Relaxed structures: BaAgCuSb2

The outermost plane of Cu on both faces of a (100) film of BaAgCuSb2 was replaced by Li, Co or Au. The film has 15 atoms in its cell. They relaxed, at the in-plane lattice that an earlier step gave it.

A (100) film of BaAgCuSb2, about 7 Å thick (on the ordered crystal's own axes), relaxed in PBEsol:
15
Lattice="4.7109 0 0 0 10.8914 0 0 0 17.7111" pbc="T T F"
Sb 2.355 9.373 6.316
Sb 0 5.474 6.429
Ba 2.355 2.784 6.538
Cu 2.355 6.806 6.651
Ag 0 10.683 6.848
Sb 0 1.679 8.856
Cu 0 4.281 8.856
Sb 2.355 5.44 8.856
Ba 0 8.062 8.856
Ag 2.355 10.784 8.856
Ag 0 10.683 10.863
Cu 2.355 6.806 11.061
Ba 2.355 2.784 11.173
Sb 0 5.474 11.282
Sb 2.355 9.373 11.395

A (100) film of BaAgCuSb2, about 7 Å thick (on the ordered crystal's own axes), relaxed in r2SCAN:
15
Lattice="4.7109 0 0 0 10.8914 0 0 0 17.7111" pbc="T T F"
Sb 2.355 9.38 6.246
Sb 0 5.47 6.383
Ba 2.355 2.752 6.471
Cu 2.355 6.802 6.601
Ag 0 10.699 6.799
Sb 0 1.684 8.856
Cu 0 4.296 8.856
Sb 2.355 5.448 8.856
Ba 0 8.081 8.856
Ag 2.355 10.771 8.856
Ag 0 10.699 10.912
Cu 2.355 6.802 11.11
Ba 2.355 2.752 11.24
Sb 0 5.47 11.328
Sb 2.355 9.38 11.465

A (100) film of BaAgCuSb2, about 7 Å thick (on the ordered crystal's own axes), with Li for the outermost Cu, relaxed in PBEsol:
15
Lattice="4.7109 0 0 0 10.8914 0 0 0 18.0792" pbc="T T F"
Li 2.355 6.849 6.34
Sb 2.355 9.638 6.426
Ba 2.355 2.644 6.676
Sb 0 5.274 6.668
Ag 0 10.781 6.994
Sb 0 1.667 9.04
Cu 0 4.212 9.04
Sb 2.355 5.376 9.04
Ba 0 8.069 9.04
Ag 2.355 10.791 9.04
Ag 0 10.781 11.085
Ba 2.355 2.644 11.403
Sb 0 5.274 11.412
Li 2.355 6.849 11.74
Sb 2.355 9.638 11.654

A (100) film of BaAgCuSb2, about 7 Å thick (on the ordered crystal's own axes), with Li for the outermost Cu, relaxed in r2SCAN:
15
Lattice="4.7109 0 0 0 10.8914 0 0 0 18.0792" pbc="T T F"
Li 2.355 6.855 6.253
Sb 2.355 9.638 6.359
Ba 2.355 2.626 6.605
Sb 0 5.282 6.624
Ag 0 10.782 6.972
Sb 0 1.676 9.04
Cu 0 4.236 9.04
Sb 2.355 5.377 9.04
Ba 0 8.065 9.04
Ag 2.355 10.765 9.04
Ag 0 10.782 11.107
Ba 2.355 2.626 11.474
Sb 0 5.282 11.455
Sb 2.355 9.638 11.72
Li 2.355 6.855 11.826

A (100) film of BaAgCuSb2, about 7 Å thick (on the ordered crystal's own axes), with Co for the outermost Cu, spin-polarized, relaxed in PBEsol:
15
Lattice="4.7109 0 0 0 10.8914 0 0 0 18.0792" pbc="T T F"
Sb 0 5.662 6.566
Sb 2.355 9.133 6.628
Ba 2.355 2.94 6.777
Co 2.355 6.661 6.898
Ag 0 10.631 7.075
Sb 0 1.728 9.04
Cu 0 4.321 9.04
Sb 2.355 5.469 9.04
Ba 0 8.086 9.04
Ag 2.355 10.823 9.04
Ag 0 10.631 11.004
Co 2.355 6.661 11.181
Ba 2.355 2.94 11.302
Sb 0 5.662 11.514
Sb 2.355 9.133 11.451

A (100) film of BaAgCuSb2, about 7 Å thick (on the ordered crystal's own axes), with Co for the outermost Cu, spin-polarized, relaxed in r2SCAN (doubtful):
15
Lattice="4.7109 0 0 0 10.8914 0 0 0 18.0792" pbc="T T F"
Sb 2.355 9.324 6.45
Sb 0 5.526 6.526
Ba 2.355 2.79 6.686
Co 2.355 6.754 6.746
Ag 0 10.687 6.99
Sb 0 1.7 9.04
Cu 0 4.303 9.04
Sb 2.355 5.45 9.04
Ba 0 8.077 9.04
Ag 2.355 10.791 9.04
Ag 0 10.687 11.089
Co 2.355 6.754 11.334
Ba 2.355 2.79 11.393
Sb 0 5.526 11.553
Sb 2.355 9.324 11.629

A (100) film of BaAgCuSb2, about 7 Å thick (on the ordered crystal's own axes), with Au for the outermost Cu, relaxed in PBEsol:
15
Lattice="4.7109 0 0 0 10.8914 0 0 0 18.0792" pbc="T T F"
Sb 2.355 9.522 6.399
Sb 0 5.359 6.565
Ba 2.355 2.686 6.686
Au 2.355 6.866 6.718
Ag 0 10.726 7.056
Sb 0 1.71 9.04
Cu 0 4.289 9.04
Sb 2.355 5.365 9.04
Ba 0 8.047 9.04
Ag 2.355 10.756 9.04
Ag 0 10.726 11.023
Ba 2.355 2.686 11.394
Au 2.355 6.866 11.361
Sb 0 5.359 11.514
Sb 2.355 9.522 11.681

A (100) film of BaAgCuSb2, about 7 Å thick (on the ordered crystal's own axes), with Au for the outermost Cu, relaxed in r2SCAN:
15
Lattice="4.7109 0 0 0 10.8914 0 0 0 18.0792" pbc="T T F"
Sb 2.355 9.528 6.332
Sb 0 5.356 6.517
Ba 2.355 2.662 6.62
Au 2.355 6.863 6.65
Ag 0 10.734 7.019
Sb 0 1.715 9.04
Cu 0 4.309 9.04
Sb 2.355 5.383 9.04
Ba 0 8.053 9.04
Ag 2.355 10.738 9.04
Ag 0 10.734 11.06
Au 2.355 6.863 11.429
Ba 2.355 2.662 11.459
Sb 0 5.356 11.562
Sb 2.355 9.528 11.747
